Crystal record: Mn5Pt4Au (P4/mmm)

This crystal was derived from Ti5Pt4Au (P4/mmm) by replacing Ti by Mn.

Method
We optimised the atoms and lattice with plane-wave r2SCAN in our DFT code, keeping the symmetry. For comparison we relaxed it with the hybrid HSE12s (our DFT code) and PBEsol (our DFT code).

Computing times, on virtual CPUs of a shared AMD EPYC server
Method | k-points | One run
r2SCAN (our DFT code) | 12×12×2 | 97 s on 2 CPUs
PBEsol (our DFT code) | 12×12×2 | 1.9 min on 1 CPU
r2SCAN+rVV10 (our DFT code) | 12×12×2 | 58 s on 2 CPUs
HLE17 (VASP) | 12×12×2 | not given
HSE12s (our DFT code) | 11×11×2 | 1.7 min on 16 CPUs
PBEsol+DMFT (w2dynamics) | 12×12×2 | not given
One run is the wall time to compute the 10-atom cell from scratch, at fixed geometry with those k-points, plus any analysis of its bands, orbitals and charges, which differs between methods. DMFT's k-points and times are for primitive cells, which can have fewer atoms, and one run covers its bands and all the iterations of its loop.

r2SCAN tends to overstate a metal's moments. The formation energy's elemental references include antiferromagnetic fcc Mn. HSE12s tends to make a metal's bands too wide and its moments too large, so a GGA is often nearer to measurement. HSE12s is a refit of the screened hybrid HSE06, with more exact exchange of half the range. The density of states is a broadened average over interpolated bands, and can be 20% or more from the value at the Fermi level itself. Bulk Mn5Pt4Au was computed with parallel spins. At its relaxed geometry under PBEsol, the lower of two antiparallel starts ends about 240 meV per magnetic atom lower, so the moment, gap and stability given are not the ground state's.

Structure
The crystal is tetragonal (P4/mmm). Its primitive cell in fractional coordinates:
a, b, c = 2.939, 2.939, 17.703 Å; α, β, γ = 90°, 90°, 90°
Mn 0 0 0
Mn 0 0 0.1962
Mn 0 0 0.8038
Mn 0 0 0.3923
Mn 0 0 0.6077
Pt 0.5 0.5 0.0984
Pt 0.5 0.5 0.9016
Pt 0.5 0.5 0.2951
Pt 0.5 0.5 0.7049
Au 0.5 0.5 0.5

Stability
At 0 K, PBEsol finds no imaginary vibration at the zone centre.

Properties
Formation energy (eV/atom): r2SCAN gives −0.602, PBEsol gives −0.168
Spin moment per atom (μB): r2SCAN gives 2.24, HSE12s gives 2.37, PBEsol gives 2.09
Volume per atom (Å³): r2SCAN gives 15.29, HSE12s gives 15.94, PBEsol gives 14.61
Bulk modulus (GPa): r2SCAN gives 165, PBEsol gives 172
Density of states at E_F (states/eV per atom): r2SCAN gives 0.30, HSE12s gives 0.23, PBEsol gives 0.59

It has no band gap in r2SCAN. It has none in HSE12s either. Dynamical mean-field theory (PBEsol+DMFT in w2dynamics; U = 6 eV and J = 0.76 eV on Mn d) describes the paramagnet at 600 K. Such results depend on U and J. The paramagnet is a bad metal, in which d electrons of Mn scatter too strongly to form quasiparticles, so it has no mass enhancement. It has unscreened d moments of up to 4.0 μB.